MgNi3Mn4O12 (Im-3)

The starting structure is that of CaCu3Mn4O12 (Im-3), with Cu replaced by Ni, and Ca replaced by Mg.

Method
VASP relaxed the atoms and the lattice in PBE+U, with PBE PAW potentials (O, Mg, Mn_pv, Ni_pv), a 520 eV cutoff, Gaussian smearing of 0.05 eV, U = 3.9 eV on Mn d, U = 6.2 eV on Ni d and 5×5×5 k-points along the computed cell's own vectors. r2SCAN was run once at that geometry, with no U, from the same starting spins. The spins are collinear and spin–orbit coupling is left out, so no moment has an orbital part. An atom's moment is the part within a sphere round it, so the atoms' moments needn't add up to the cell's. In a test, such moments on V to Ni lay typically 0.2 to 0.4 μB from measured ordered moments. In a test, a search of spin orders like the one below ended with antiparallel spins for three in four known antiferromagnets, and with parallel ones for seven in eight ferromagnets.

Computing times, on virtual CPUs of a shared server
Method | k-points | Work | Runs | Total CPU time
PBE+U (VASP) | 5×5×5 | 1 cell of 20 atoms, relaxed | 20 | 12 h
r2SCAN (VASP) | 5×5×5 | 1 cell of 20 atoms, fixed geometry | 1 | 26 min
A total includes any relaxation, mostly from another method's geometry, and further runs for band edges, spin states, other properties or references, whose cells and meshes can differ.

A machine-learned potential finds that the relaxed structure, once disturbed, distorts and gains about 6 meV per atom or more. The PBE+U formation energy is against the pure elements, each relaxed by the same method but with no U on Mn or Ni. It includes the fitted corrections of Wang et al. (2021) that the Materials Project uses: −0.687 eV for each O, −1.668 eV for each Mn and −2.541 eV for each Ni. In a test on known compounds, such values lay typically 0.05 eV per atom from measured enthalpies, and over 0.18 in one case of ten. It doesn't show whether the crystal is stable against other compounds.

Results
Property | Method and value
Net spin moment of the 20-atom cell | PBE+U gives 6.00 μB, r2SCAN gives 6.00 μB
Formation energy | PBE+U gives −1.652 eV/atom
Volume | PBE+U gives 9.66 Å³ per atom

In PBE+U the state given has antiparallel spins that don't cancel, and a gap at the computed k-points. Its spins started with sizes of 5 μB on Mn and 3 μB on Ni. The crystal was first relaxed from a start with parallel spins, and two other patterns of signs were then tried at that geometry. The lower lay 15 meV per atom of Mn or Ni below the first state, so it was relaxed in its turn and is the one given. The first had parallel spins, with a net moment of 18.00 μB for this cell. An order that wasn't tried may lie lower. The same was done from low starting moments on Ni, which ended 73 meV per atom higher, with no moment on Ni. The relaxation kept the symmetry of the atoms and their starting spins. Any distortions of under 0.02 Å were then averaged out.

Structure
The crystal is cubic, Im-3 (No. 204), with a = 7.283 Å. These and the sites are of the conventional cell, and the computed one has 20 atoms.

Element | Site | Position | Spin moment in PBE+U (μB) | Spin moment in r2SCAN (μB)
O | 24g | 0, 0.1838, 0.2981 | −0.08 | −0.03
Mg | 2a | 0, 0, 0 | 0.01 | 0.00
Mn | 8c | 1/4, 1/4, 1/4 | 3.03 | 2.77
Ni | 6b | 0, 0, 1/2 | −1.76 | −1.61